Relaxed structures: In4P3As

The amount of Pb in In4P3As was varied, by putting it in place of one In atom (next to 4 P) in cells of 32 and 16 atoms. In each cell the atoms and the lattice relaxed.

Pb substituting for In (next to 4 P) in In4P3As (I212121), 6.25% Pb, relaxed in r2SCAN:
32
Lattice="-5.995 -5.9938 0.0005 5.9884 -5.9872 -0.001 2.9927 -2.9931 11.9501" pbc="T T T"
Pb 4.492 -6.015 0.023
In 1.496 -2.971 0.013
P -0.005 -4.494 1.448
P 0.077 -10.399 1.532
P -2.998 -7.486 1.484
P 2.905 -7.572 1.576
In -1.521 -8.993 2.964
In -4.447 -5.955 2.965
In 1.478 -5.946 2.966
In -1.513 -3.069 2.967
As 5.989 -7.485 4.449
P 2.99 -4.487 4.449
P 3.018 -10.51 4.487
As -0.03 -7.462 4.49
In 1.552 -8.988 5.929
In -1.56 -5.993 6.036
In 4.43 -5.987 5.963
In 1.553 -2.992 5.972
As 0.004 -10.472 7.448
P 2.978 -7.499 7.448
P -3.013 -7.5 7.513
As 0.008 -4.48 7.51
In 1.498 -11.995 8.987
In -1.495 -8.954 8.985
In 4.445 -8.935 8.984
In 1.517 -6.055 8.982
P 5.919 -7.418 10.429
P 3.063 -4.562 10.385
P 2.984 -10.475 10.451
P -0.001 -7.491 10.488
In 4.487 -11.953 11.924
In 1.492 -9.006 11.947

Pb substituting for In (next to 4 P) in In4P3As (I212121), 6.25% Pb, relaxed in PBEsol:
32
Lattice="-5.9684 -5.967 0.0003 5.9642 -5.9628 -0.0008 2.981 -2.981 11.8867" pbc="T T T"
Pb 4.474 -5.993 0.022
In 1.49 -2.956 0.018
P -0.005 -4.476 1.437
P 0.075 -10.358 1.514
P -2.983 -7.453 1.478
P 2.897 -7.536 1.563
In -1.515 -8.959 2.945
In -4.429 -5.927 2.946
In 1.475 -5.916 2.947
In -1.504 -3.056 2.947
As 5.963 -7.452 4.426
P 2.98 -4.47 4.425
P 3.005 -10.464 4.46
As -0.025 -7.434 4.462
In 1.55 -8.951 5.902
In 4.409 -5.963 5.934
In 1.55 -2.979 5.937
In -1.554 -5.967 6
As 0.005 -10.429 7.415
P 2.968 -7.466 7.415
P -2.999 -7.468 7.472
As 0.009 -4.46 7.468
In 1.497 -11.948 8.943
In -1.488 -8.909 8.941
In 4.43 -8.897 8.939
In 1.508 -6.031 8.937
P 3.048 -4.54 10.334
P 2.973 -10.431 10.394
P 0.002 -7.459 10.437
P 5.9 -7.391 10.384
In 4.471 -11.9 11.855
In 1.487 -8.971 11.883

Pb substituting for In (next to 4 P) in In4P3As (I212121), 12.5% Pb, relaxed in r2SCAN:
16
Lattice="0 6.0139 0 -6.0155 0 0.0018 -3.0114 -3.007 12.0302" pbc="T T T"
In -4.512 3.033 0.001
Pb -1.504 5.988 0
P -5.941 1.58 1.549
P -3.087 4.433 1.591
In -4.495 0.042 3.016
In -1.52 2.965 3.015
P -2.983 1.478 4.515
As -6.042 4.537 4.516
In -4.455 3.006 5.965
In -1.564 -0.001 6.066
P -3.037 -1.529 7.516
As -5.993 1.53 7.517
In -4.499 -0.041 9.016
In -7.54 3.049 9.017
P -2.932 1.426 10.44
P -6.094 -1.427 10.484

Pb substituting for In (next to 4 P) in In4P3As (I212121), 12.5% Pb, relaxed in PBEsol:
16
Lattice="0 5.9844 0 -5.9861 0 0.0017 -2.9964 -2.9922 11.9725" pbc="T T T"
In -4.49 3.021 0.001
Pb -1.497 5.956 0
P -5.915 1.569 1.533
P -3.069 4.415 1.582
In -4.472 0.045 2.998
In -1.512 2.948 2.997
P -2.966 1.47 4.491
As -6.012 4.515 4.492
In -4.43 2.991 5.933
In -1.559 -0.002 6.04
P -3.023 -1.522 7.482
As -5.963 1.523 7.483
In -4.477 -0.044 8.976
In -7.503 3.037 8.977
P -6.06 -1.423 10.442
P -2.921 1.423 10.392
